Computed properties of Ru3Pt2Ni (P4/mmm)

This crystal was modelled from Fe3Pt2Ni (P4/mmm; itself made from FePt by substitution) by replacing Fe by Ru.

r2SCAN: meta-GGA DFT (our DFT code), gave the structure
HSE06: hybrid DFT (our DFT code), relaxed for itself
PBEsol: plane-wave DFT (our DFT code), relaxed for itself
PET-OMat-S: machine-learned potential, relaxed for itself

Computing times, on virtual CPUs of a shared AMD EPYC server
Method | k-points | One run
r2SCAN (our DFT code) | 13×13×3 | 32 s on 1 CPU
PBEsol (our DFT code) | 13×13×3 | 24 s on 1 CPU
r2SCAN+SOC (VASP) | 13×13×3 | not given
r2SCAN+rVV10 (our DFT code) | 13×13×3 | 20 s on 1 CPU
HSE06 (our DFT code) | 11×11×3 | 35 s on 4 CPUs
PET-OMat-S | n/a | 1.3 s on 1 CPU
PBEsol+DMFT (w2dynamics) | 18×18×4 | not given
One run is the wall time to compute the 6-atom cell from scratch, at fixed geometry with those k-points, plus any analysis of its bands, orbitals and charges, which differs between methods. DMFT's k-points and times are for primitive cells, which can have fewer atoms, and one run covers its bands and all the iterations of its loop.

The properties listed below are for a state with no moment on Ni. HSE06 tends to make a metal's bands too wide and its moments too large, so a GGA is often nearer to measurement. The density of states is a broadened average over interpolated bands, and can be 20% or more from the value at the Fermi level itself.

The crystal is tetragonal (P4/mmm). Its primitive cell in JSON:
{"lattice_angstrom": [[2.686, 0.0, 0.0], [0.0, 2.686, 0.0], [0.0, 0.0, 11.2981]], "species": ["Ru", "Ru", "Ru", "Ni", "Pt", "Pt"], "fractional": [[0.0, 0.0, 0.8512], [0.0, 0.0, 0.1488], [0.0, 0.0, 0.5], [0.5, 0.5, 0.0], [0.5, 0.5, 0.3255], [0.5, 0.5, 0.6745]]}

Property | r2SCAN | HSE06 | PBEsol | PET-OMat-S
Formation energy (eV/atom) | 0.118 | 0.170 | 0.109 | 0.119
Volume per atom (Å³) | 13.59 | 13.37 | 13.40 | 13.88
Bulk modulus (GPa) | n/a | n/a | 308 | 260
Density of states at E_F (states/eV per atom) | 1.19 | 0.88 | 1.31 | n/a
Shear modulus (GPa) | n/a | n/a | 157 | 126
Debye temperature from elasticity (K) | n/a | n/a | 445 | 401
Highest phonon at Γ (cm⁻¹) | 249 | 265 | 252 | 236

It has no band gap in r2SCAN, and the states at the Fermi level are mainly Ru d and Pt d. It has none in HSE06 either. Dynamical mean-field theory (PBEsol+DMFT in w2dynamics; U = 8.5 eV and J = 0.93 eV on Ni d; U = 4.7 eV and J = 0.62 eV on Ru d) describes the paramagnet at 600 K. Such results depend on U and J. The paramagnet is a Fermi liquid. It has a mass enhancement of 1.3 and no large unscreened d moment.

At 0 K, r2SCAN finds no imaginary vibration at the zone centre. In r2SCAN it is unstable against its elements.